Relaxed structures: Ru2Ni3Cu2

Films of Ru2Ni3Cu2 with (11-20) faces were cut to different thicknesses. Each has the bulk's composition, and bare surfaces. The in-plane lattice was held at the bulk's, and all atoms relaxed.

The (11-20) surface of Ru2Ni3Cu2 (R3m), 3.9 Å film, spin-polarized, relaxed in PBEsol:
21
Lattice="14.3635 0 0 -0.4623 4.4393 0 0 0 15.5769" pbc="T T F"
Cu 10.206 0.328 6.6
Ru 1.957 0.926 6.571
Cu 14.039 2.247 6.58
Ru 3.762 4.127 6.573
Ni 8.036 1.588 6.675
Ni 5.935 2.83 6.653
Ni 11.886 3.501 6.677
Cu 14.247 0.034 7.788
Ni 6.207 0.571 7.788
Ni 12.122 1.292 7.788
Ru 3.933 1.851 7.788
Cu 9.972 2.538 7.788
Ru 1.781 3.203 7.788
Ni 7.834 3.81 7.788
Ni 8.036 1.588 8.902
Ni 5.935 2.83 8.924
Ni 11.886 3.501 8.9
Cu 10.206 0.328 8.977
Ru 1.957 0.926 9.006
Cu 14.039 2.247 8.997
Ru 3.762 4.127 9.004

The (11-20) surface of Ru2Ni3Cu2 (R3m), 3.9 Å film, spin-polarized, relaxed in r2SCAN (doubtful):
21
Lattice="14.4606 0.0041 0 -0.4642 4.4573 0 0 0 15.5769" pbc="T T F"
Cu 10.278 0.313 6.599
Ru 1.955 0.942 6.564
Cu 14.122 2.265 6.582
Ru 3.778 4.172 6.568
Ni 8.11 1.582 6.669
Ni 6.009 2.842 6.654
Ni 11.962 3.516 6.676
Cu 14.331 0.039 7.788
Ni 6.256 0.572 7.788
Ni 12.198 1.292 7.788
Ru 3.942 1.872 7.788
Cu 10.049 2.535 7.788
Ru 1.792 3.243 7.788
Ni 7.888 3.805 7.788
Ni 8.11 1.582 8.907
Ni 6.009 2.842 8.923
Ni 11.962 3.516 8.901
Cu 10.278 0.313 8.978
Ru 1.955 0.942 9.013
Cu 14.122 2.265 8.994
Ru 3.778 4.172 9.008

The (11-20) surface of Ru2Ni3Cu2 (R3m), 5.2 Å film, spin-polarized, relaxed in PBEsol:
28
Lattice="14.3635 0 0 -0.4623 4.4393 0 0 0 16.8654" pbc="T T F"
Ru 1.989 0.931 6.562
Cu 14.028 2.247 6.603
Ru 3.744 4.104 6.577
Cu 10.207 0.327 6.65
Ni 5.941 2.828 6.691
Ni 8.043 1.581 6.751
Ni 11.884 3.515 6.753
Ru 3.974 1.86 7.713
Ru 1.726 3.205 7.708
Cu 14.257 0.041 7.759
Ni 6.188 0.575 7.759
Ni 12.122 1.3 7.768
Cu 9.975 2.541 7.766
Ni 7.825 3.803 7.77
Cu 10.206 0.322 9.1
Ni 8.056 1.583 9.096
Cu 14.026 2.261 9.106
Ni 5.957 2.794 9.106
Ni 11.891 3.519 9.097
Ru 1.957 0.985 9.157
Ru 3.742 4.079 9.153
Ni 12.116 1.295 10.112
Ni 7.812 3.8 10.114
Ni 6.172 0.608 10.175
Cu 9.976 2.546 10.215
Cu 14.259 0.027 10.262
Ru 3.975 1.884 10.289
Ru 1.758 3.151 10.304

The (11-20) surface of Ru2Ni3Cu2 (R3m), 6.4 Å film, spin-polarized, relaxed in PBEsol:
35
Lattice="14.3635 0 0 -0.4623 4.4393 0 0 0 18.1538" pbc="T T F"
Ru 1.937 0.943 6.528
Ru 3.794 4.111 6.542
Cu 14.001 2.251 6.601
Cu 10.207 0.323 6.663
Ni 5.973 2.83 6.725
Ni 8.049 1.576 6.763
Ni 11.878 3.51 6.769
Ru 3.941 1.846 7.687
Ru 1.753 3.21 7.674
Cu 14.247 0.044 7.775
Ni 6.199 0.577 7.799
Ni 12.117 1.299 7.816
Cu 9.975 2.536 7.804
Ni 7.842 3.797 7.824
Cu 10.22 0.324 9.077
Ru 1.958 0.959 9.077
Ni 8.056 1.562 9.077
Cu 14.024 2.258 9.077
Ni 5.951 2.814 9.077
Ni 11.894 3.521 9.077
Ru 3.711 4.108 9.077
Ni 12.117 1.299 10.338
Cu 9.975 2.536 10.35
Ni 7.842 3.797 10.329
Cu 14.247 0.044 10.379
Ni 6.199 0.577 10.355
Ru 3.941 1.846 10.467
Ru 1.753 3.21 10.48
Ni 8.049 1.576 11.391
Ni 5.973 2.83 11.429
Ni 11.878 3.51 11.385
Cu 10.207 0.323 11.491
Ru 1.937 0.943 11.626
Cu 14.001 2.251 11.553
Ru 3.794 4.111 11.611

The (11-20) surface of Ru2Ni3Cu2 (R3m), 6.4 Å film, spin-polarized, relaxed in r2SCAN (doubtful):
35
Lattice="14.4606 0.0041 0 -0.4642 4.4573 0 0 0 18.1538" pbc="T T F"
Ru 1.937 0.953 6.528
Ru 3.819 4.152 6.531
Cu 14.095 2.265 6.595
Cu 10.27 0.314 6.661
Ni 8.102 1.582 6.745
Ni 6.029 2.858 6.716
Ni 11.957 3.525 6.768
Ru 3.969 1.869 7.672
Ru 1.769 3.234 7.657
Cu 14.342 0.044 7.776
Ni 6.259 0.58 7.794
Ni 12.197 1.302 7.798
Cu 10.042 2.537 7.796
Ni 7.895 3.8 7.826
Cu 10.293 0.32 9.077
Ru 1.987 0.968 9.077
Ni 8.114 1.556 9.077
Cu 14.118 2.265 9.077
Ni 5.991 2.822 9.077
Ni 11.972 3.527 9.077
Ru 3.712 4.137 9.077
Ni 7.895 3.8 10.328
Cu 14.342 0.044 10.377
Ni 6.259 0.58 10.36
Ni 12.197 1.302 10.355
Cu 10.042 2.537 10.358
Ru 3.969 1.869 10.481
Ru 1.769 3.234 10.496
Ni 8.102 1.582 11.409
Ni 6.029 2.858 11.438
Ni 11.957 3.525 11.386
Cu 10.27 0.314 11.493
Ru 1.937 0.953 11.626
Cu 14.095 2.265 11.558
Ru 3.819 4.152 11.623
